Relaxed structures: MgMnAu2

Films of MgMnAu2 with (110) faces were cut to different thicknesses. Each has the bulk's composition, and bare surfaces. The in-plane lattice was held at the bulk's, and all atoms relaxed.

MgMnAu2 (Fm-3m), spin-polarized, relaxed in r2SCAN:
{"group": "Fm-3m", "cell": {"a": 6.469}, "sites": [["Au", "8c", 0.25, 0.25, 0.25], ["Mg", "4a", 0, 0, 0], ["Mn", "4b", 0, 0, 0.5]]}

The (110) surface of MgMnAu2 (Fm-3m), 4.5 Å film, spin-polarized, relaxed in r2SCAN:
8
Lattice="4.5741 0 0 0 6.4688 0 0 0 15.2603" pbc="T T F"
Mg 2.287 3.234 6.37
Au 0 1.539 6.547
Au 0 4.929 6.547
Mn 2.287 0 6.594
Au 2.287 1.695 8.713
Mn 0 3.234 8.667
Au 2.287 4.774 8.713
Mg 0 0 8.89

The (110) surface of MgMnAu2 (Fm-3m), 4.5 Å film, spin-polarized, relaxed in PBEsol:
8
Lattice="4.5207 0 0 0 6.3932 0 0 0 15.2603" pbc="T T F"
Mg 2.26 3.197 6.32
Au 0 1.475 6.559
Au 0 4.918 6.559
Mn 2.26 0 6.675
Mn 0 3.197 8.586
Au 2.26 1.721 8.701
Au 2.26 4.672 8.701
Mg 0 0 8.94

The (110) surface of MgMnAu2 (Fm-3m), 6.8 Å film, spin-polarized, relaxed in r2SCAN:
12
Lattice="4.5741 0 0 0 6.4688 0 0 0 17.5207" pbc="T T F"
Mg 2.287 3.234 6.411
Mn 2.287 0 6.503
Au 0 1.585 6.564
Au 0 4.884 6.564
Mg 0 0 8.76
Au 2.287 1.641 8.76
Mn 0 3.234 8.76
Au 2.287 4.828 8.76
Mn 2.287 0 11.018
Au 0 1.585 10.957
Au 0 4.884 10.957
Mg 2.287 3.234 11.11

The (110) surface of MgMnAu2 (Fm-3m), 6.8 Å film, spin-polarized, relaxed in PBEsol:
12
Lattice="4.5207 0 0 0 6.3932 0 0 0 17.5207" pbc="T T F"
Mg 2.26 3.197 6.381
Mn 2.26 0 6.594
Au 0 1.555 6.598
Au 0 4.838 6.598
Mg 0 0 8.76
Au 2.26 1.661 8.76
Mn 0 3.197 8.76
Au 2.26 4.732 8.76
Mn 2.26 0 10.927
Au 0 1.555 10.923
Au 0 4.838 10.923
Mg 2.26 3.197 11.14

The (110) surface of MgMnAu2 (Fm-3m), 9.0 Å film, spin-polarized, relaxed in r2SCAN:
16
Lattice="4.5741 0 0 0 6.4688 0 0 0 19.781" pbc="T T F"
Mg 2.287 3.234 6.405
Mn 2.287 0 6.49
Au 0 1.583 6.536
Au 0 4.886 6.536
Mn 0 3.234 8.734
Mg 0 0 8.769
Au 2.287 1.626 8.762
Au 2.287 4.842 8.762
Mn 2.287 0 11.047
Au 0 1.608 11.019
Mg 2.287 3.234 11.012
Au 0 4.861 11.019
Au 2.287 1.651 13.245
Au 2.287 4.817 13.245
Mn 0 3.234 13.291
Mg 0 0 13.376

The (110) surface of MgMnAu2 (Fm-3m), 9.0 Å film, spin-polarized, relaxed in PBEsol:
16
Lattice="4.5207 0 0 0 6.3932 0 0 0 19.781" pbc="T T F"
Mg 2.26 3.197 6.411
Mn 2.26 0 6.53
Au 0 1.531 6.6
Au 0 4.862 6.6
Au 2.26 1.603 8.75
Mn 0 3.197 8.749
Au 2.26 4.79 8.75
Mg 0 0 8.826
Mn 2.26 0 11.032
Au 0 1.594 11.031
Mg 2.26 3.197 10.955
Au 0 4.8 11.031
Au 2.26 1.665 13.181
Au 2.26 4.728 13.181
Mn 0 3.197 13.252
Mg 0 0 13.371
